Relaxed structures: ScInAl2N4

Biaxial strain was applied to ScInAl2N4 in the (001) plane. Positive strain is tensile. The atoms and the rest of the lattice relaxed, so that the only stress is the imposed one.

ScInAl2N4 (I-4), relaxed in optB88-vdW (Quantum ESPRESSO):
{"group": "I-4", "cell": {"a": 4.718, "c": 9.124}, "sites": [["Al", "2a", 0, 0, 0], ["Al", "2c", 0, 0.5, 0.25], ["In", "2b", 0, 0, 0.5], ["N", "8g", 0.2083, 0.2421, 0.1287], ["Sc", "2d", 0, 0.5, 0.75]]}

ScInAl2N4 (I-4), -1% biaxial strain in the (001) plane, relaxed in PBEsol (VASP):
{"group": "I-4", "cell": {"a": 4.64, "c": 9.199}, "sites": [["Al", "2a", 0, 0, 0], ["Al", "2c", 0, 0.5, 0.25], ["In", "2b", 0, 0, 0.5], ["N", "8g", 0.2091, 0.2426, 0.1283], ["Sc", "2d", 0, 0.5, 0.75]]}

ScInAl2N4 (I-4), -2% biaxial strain in the (001) plane, relaxed in PBEsol (VASP):
{"group": "I-4", "cell": {"a": 4.593, "c": 9.319}, "sites": [["Al", "2a", 0, 0, 0], ["Al", "2c", 0, 0.5, 0.25], ["In", "2b", 0, 0, 0.5], ["N", "8g", 0.2088, 0.2425, 0.1281], ["Sc", "2d", 0, 0.5, 0.75]]}

ScInAl2N4 (I-4), -2% biaxial strain in the (001) plane, relaxed in LDA (CP2K):
{"group": "I-4", "cell": {"a": 4.557, "c": 9.228}, "sites": [["Al", "2a", 0, 0, 0], ["Al", "2c", 0, 0.5, 0.25], ["In", "2b", 0, 0, 0.5], ["N", "8g", 0.208, 0.242, 0.1283], ["Sc", "2d", 0, 0.5, 0.75]]}

ScInAl2N4 (I-4), -3% biaxial strain in the (001) plane, relaxed in PBEsol (VASP):
{"group": "I-4", "cell": {"a": 4.546, "c": 9.433}, "sites": [["Al", "2a", 0, 0, 0], ["Al", "2c", 0, 0.5, 0.25], ["In", "2b", 0, 0, 0.5], ["N", "8g", 0.2086, 0.2424, 0.1279], ["Sc", "2d", 0, 0.5, 0.75]]}

ScInAl2N4 (I-4), -3% biaxial strain in the (001) plane, relaxed in optB88-vdW (Quantum ESPRESSO):
{"group": "I-4", "cell": {"a": 4.577, "c": 9.473}, "sites": [["Al", "2a", 0, 0, 0], ["Al", "2c", 0, 0.5, 0.25], ["In", "2b", 0, 0, 0.5], ["N", "8g", 0.2079, 0.2419, 0.1282], ["Sc", "2d", 0, 0.5, 0.75]]}

ScInAl2N4 (I-4), -3% biaxial strain in the (001) plane, relaxed in LDA (CP2K):
{"group": "I-4", "cell": {"a": 4.51, "c": 9.34}, "sites": [["Al", "2a", 0, 0, 0], ["Al", "2c", 0, 0.5, 0.25], ["In", "2b", 0, 0, 0.5], ["N", "8g", 0.2077, 0.2418, 0.1282], ["Sc", "2d", 0, 0.5, 0.75]]}

ScInAl2N4 (I-4), -3% biaxial strain in the (001) plane, other dimensions held, relaxed in PBEsol (VASP):
{"group": "I-4", "cell": {"a": 4.546, "c": 9.074}, "sites": [["Al", "2a", 0, 0, 0], ["Al", "2c", 0, 0.5, 0.25], ["In", "2b", 0, 0, 0.5], ["N", "8g", 0.2084, 0.2428, 0.1281], ["Sc", "2d", 0, 0.5, 0.75]]}

ScInAl2N4 (I-4), -3% biaxial strain in the (001) plane, other dimensions held, relaxed in LDA (CP2K):
{"group": "I-4", "cell": {"a": 4.51, "c": 8.988}, "sites": [["Al", "2a", 0, 0, 0], ["Al", "2c", 0, 0.5, 0.25], ["In", "2b", 0, 0, 0.5], ["N", "8g", 0.2072, 0.2422, 0.1284], ["Sc", "2d", 0, 0.5, 0.75]]}
